Relaxed structures: BN

Biaxial strain was applied to BN in the (0001) plane. Positive strain is tensile. The atoms and the rest of the lattice relaxed, so that the only stress is the imposed one.

BN (P63mc), relaxed in PBE+D4 (VASP):
{"group": "P6_3mc", "cell": {"a": 2.543, "c": 4.205}, "sites": [["B", "2b", "1/3", "2/3", 0.0027], ["N", "2b", "1/3", "2/3", 0.3773]]}

BN (P63mc), relaxed in revPBE+D3 (SIESTA):
{"group": "P6_3mc", "cell": {"a": 2.549, "c": 4.215}, "sites": [["B", "2b", "1/3", "2/3", 0.0028], ["N", "2b", "1/3", "2/3", 0.3772]]}

BN (P63mc), -2.4% biaxial strain in the (0001) plane, relaxed in PBE (GPAW):
{"group": "P6_3mc", "cell": {"a": 2.492, "c": 4.234}, "sites": [["B", "2b", "1/3", "2/3", 0.0031], ["N", "2b", "1/3", "2/3", 0.3769]]}

BN (P63mc), -2.4% biaxial strain in the (0001) plane, relaxed in PBE+D4 (VASP):
{"group": "P6_3mc", "cell": {"a": 2.482, "c": 4.217}, "sites": [["B", "2b", "1/3", "2/3", 0.0033], ["N", "2b", "1/3", "2/3", 0.3767]]}

BN (P63mc), -2.4% biaxial strain in the (0001) plane, relaxed in revPBE+D3 (SIESTA):
{"group": "P6_3mc", "cell": {"a": 2.488, "c": 4.226}, "sites": [["B", "2b", "1/3", "2/3", 0.0033], ["N", "2b", "1/3", "2/3", 0.3767]]}

BN (P63mc), -1.2% biaxial strain in the (0001) plane, relaxed in PBE (GPAW):
{"group": "P6_3mc", "cell": {"a": 2.523, "c": 4.228}, "sites": [["B", "2b", "1/3", "2/3", 0.0029], ["N", "2b", "1/3", "2/3", 0.3771]]}

BN (P63mc), -1.2% biaxial strain in the (0001) plane, relaxed in PBE+D4 (VASP):
{"group": "P6_3mc", "cell": {"a": 2.512, "c": 4.211}, "sites": [["B", "2b", "1/3", "2/3", 0.003], ["N", "2b", "1/3", "2/3", 0.377]]}

BN (P63mc), -1.2% biaxial strain in the (0001) plane, relaxed in revPBE+D3 (SIESTA):
{"group": "P6_3mc", "cell": {"a": 2.519, "c": 4.221}, "sites": [["B", "2b", "1/3", "2/3", 0.003], ["N", "2b", "1/3", "2/3", 0.377]]}

BN (P63mc), +1.2% biaxial strain in the (0001) plane, relaxed in PBE (GPAW):
{"group": "P6_3mc", "cell": {"a": 2.584, "c": 4.217}, "sites": [["B", "2b", "1/3", "2/3", 0.0026], ["N", "2b", "1/3", "2/3", 0.3774]]}

BN (P63mc), +1.2% biaxial strain in the (0001) plane, relaxed in PBE+D4 (VASP):
{"group": "P6_3mc", "cell": {"a": 2.573, "c": 4.199}, "sites": [["B", "2b", "1/3", "2/3", 0.0026], ["N", "2b", "1/3", "2/3", 0.3774]]}

BN (P63mc), +1.2% biaxial strain in the (0001) plane, relaxed in revPBE+D3 (SIESTA):
{"group": "P6_3mc", "cell": {"a": 2.58, "c": 4.21}, "sites": [["B", "2b", "1/3", "2/3", 0.0026], ["N", "2b", "1/3", "2/3", 0.3774]]}

BN (P63mc), +2.4% biaxial strain in the (0001) plane, relaxed in PBE (GPAW):
{"group": "P6_3mc", "cell": {"a": 2.614, "c": 4.211}, "sites": [["B", "2b", "1/3", "2/3", 0.0026], ["N", "2b", "1/3", "2/3", 0.3774]]}

BN (P63mc), +2.4% biaxial strain in the (0001) plane, relaxed in PBE+D4 (VASP):
{"group": "P6_3mc", "cell": {"a": 2.604, "c": 4.194}, "sites": [["B", "2b", "1/3", "2/3", 0.0025], ["N", "2b", "1/3", "2/3", 0.3775]]}

BN (P63mc), +2.4% biaxial strain in the (0001) plane, relaxed in r2SCAN (VASP):
{"group": "P6_3mc", "cell": {"a": 2.608, "c": 4.201}, "sites": [["B", "2b", "1/3", "2/3", 0.0027], ["N", "2b", "1/3", "2/3", 0.3773]]}

BN (P63mc), +2.4% biaxial strain in the (0001) plane, relaxed in revPBE+D3 (SIESTA):
{"group": "P6_3mc", "cell": {"a": 2.61, "c": 4.204}, "sites": [["B", "2b", "1/3", "2/3", 0.0025], ["N", "2b", "1/3", "2/3", 0.3775]]}

BN (P63mc), +2.4% biaxial strain in the (0001) plane, other dimensions held, relaxed in PBE (GPAW):
{"group": "P6_3mc", "cell": {"a": 2.614, "c": 4.222}, "sites": [["B", "2b", "1/3", "2/3", 0.0026], ["N", "2b", "1/3", "2/3", 0.3774]]}

BN (P63mc), +2.4% biaxial strain in the (0001) plane, other dimensions held, relaxed in PBE+D4 (VASP):
{"group": "P6_3mc", "cell": {"a": 2.604, "c": 4.205}, "sites": [["B", "2b", "1/3", "2/3", 0.0026], ["N", "2b", "1/3", "2/3", 0.3774]]}

BN (P63mc), +2.4% biaxial strain in the (0001) plane, other dimensions held, relaxed in revPBE+D3 (SIESTA):
{"group": "P6_3mc", "cell": {"a": 2.61, "c": 4.215}, "sites": [["B", "2b", "1/3", "2/3", 0.0025], ["N", "2b", "1/3", "2/3", 0.3775]]}
